Crystal record: MnGeSb2TeSe4 (Cm)

MnGeSb2TeSe4 was modelled from SnGeSb2Te5 (Cm; itself made from Ge2Sb2Te5 by substitution) by replacing 80% of the Te by Se in an ordered pattern, then replacing Sn by Mn.

Method
The geometry is from r2SCAN (VASP, 500 eV cutoff) under symmetry constraints. Values from PBE (VASP) and the machine-learned potential PET-OMat-S follow a separate relaxation.

Computing times, on virtual CPUs of a shared server
Method | k-points | One run
r2SCAN (VASP) | 6×6×5 | not given
r2SCAN (GPAW) | 6×6×5 | 16 min on 8 CPUs
PBE (VASP) | 6×6×5 | not given
revTPSS (VASP) | 6×6×5 | not given
PET-OMat-S | n/a | under 1 s on 1 CPU
One run is the wall time to compute the 9-atom cell from scratch, at fixed geometry with those k-points, plus any analysis of its bands, orbitals and charges, which differs between methods.

A machine-learned potential finds that this structure, once disturbed, distorts and gains at least 7 meV per atom. The formation energy's elemental references include antiferromagnetic fcc Mn. The spins were started parallel, and another order may lie lower.

Properties
Formation energy (eV/atom): r2SCAN gives −0.304, PBE gives −0.201, PET-OMat-S gives −0.204
Spin moment per atom (μB): r2SCAN gives 0.56, PBE gives 0.55
Volume per atom (Å³): r2SCAN gives 27.04, PBE gives 27.14, PET-OMat-S gives 27.27

It has no band gap in r2SCAN.

Stability
At 0 K, PET-OMat-S finds it unstable, with imaginary vibration at the zone centre (down to 76i cm⁻¹).

Structure
The crystal is monoclinic, Cm (No. 8), with a = 12.763 Å, b = 5.852 Å, c = 9.113 Å, β = 134.4°. Its sites are Ge 2a (0.1215, 0, 0.851); Mn 2a (0.4766, 0, 0.987); Sb 2a (0.7138, 0, 0.601), 2a (0.3252, 0, 0.437); Te 2a (0.7856, 0, 0.362); Se 2a (0.3861, 0, 0.174), 2a (0.9904, 0, 0.976), 2a (0.5883, 0, 0.803), 2a (0.2125, 0, 0.610). Mn has 5 Se at 2.64 to 2.94 and 1 Te at 2.90 Å.